HfZr2Au (P4/mmm)

This crystal was modelled from HfZr2Pd (P4/mmm) by replacing Pd by Au.

The geometry is from r2SCAN (our DFT code, 500 eV cutoff) under symmetry constraints. Single-point runs followed with RPA@r2SCAN (VASP). Values from the hybrid HSE06 (our DFT code) and PBEsol (our DFT code) follow a separate relaxation.

Computing times, on virtual CPUs of a shared Intel Xeon server
Method | k-points | One run
r2SCAN (our DFT code) | 11×11×5 | 1.8 min on 1 CPU
r2SCAN (VASP) | 11×11×5 | not given
PBEsol (our DFT code) | 11×11×5 | 3.3 min on 1 CPU
r2SCAN (our DFT code, second run) | 11×11×5 | 66 s on 1 CPU
HSE06 (our DFT code) | 9×9×4 | 96 s on 4 CPUs
HISS (our DFT code) | 9×9×4 | 78 s on 4 CPUs
RPA@r2SCAN (VASP) | n/a | not given
One run is the wall time to compute the 4-atom cell from scratch, at fixed geometry with those k-points, plus any analysis of its bands, orbitals and charges, which differs between methods. The RPA's time for a cell covers about twenty starts of its program, on the primitive cell and several k-meshes, which count as one run.

The RPA's numerical error is about 5 meV per atom in a crystal with a clear gap and 15 in one without, or at times three times that, so it doesn't resolve smaller differences. The Fermi velocity is from interpolated bands, which at times puts it 10 to 20% too low. HSE06 tends to make a metal's bands too wide and its moments too large, so a GGA is often nearer to measurement. The density of states is a broadened average over interpolated bands, and can be 20% or more from the value at the Fermi level itself.

The crystal is tetragonal (P4/mmm). Its primitive cell in extended XYZ format, in Å:
4
Lattice="3.2069 0 0 0 3.2069 0 0 0 8.2741" pbc="T T T"
Zr 1.603 1.603 2.184
Zr 1.603 1.603 6.09
Au 0 0 4.137
Hf 0 0 0

At 0 K, r2SCAN finds no imaginary vibration at the zone centre.

Property | r2SCAN | HSE06 | PBEsol | RPA@r2SCAN
Formation energy (eV/atom) | −0.338 | −0.308 | −0.334 | −0.316
Volume per atom (Å³) | 21.27 | 21.42 | 20.57 | n/a
Bulk modulus (GPa) | n/a | 115 | 125 | n/a
Density of states at E_F (states/eV per atom) | 0.76 | 0.57 | 0.77 | n/a
Shear modulus (GPa) | n/a | 55 | 50 | n/a
Debye temperature from elasticity (K) | n/a | 270 | 258 | n/a
Highest phonon at Γ (cm⁻¹) | 172 | 171 | 175 | n/a
Mean Fermi velocity (10⁵ m/s) | 2.8 | 3.3 | 2.7 | n/a

It has no band gap in r2SCAN. It has none in HSE06 or HISS either. The machine-learned potential SevenNet-0 has no result, as it relaxes the crystal to another structure.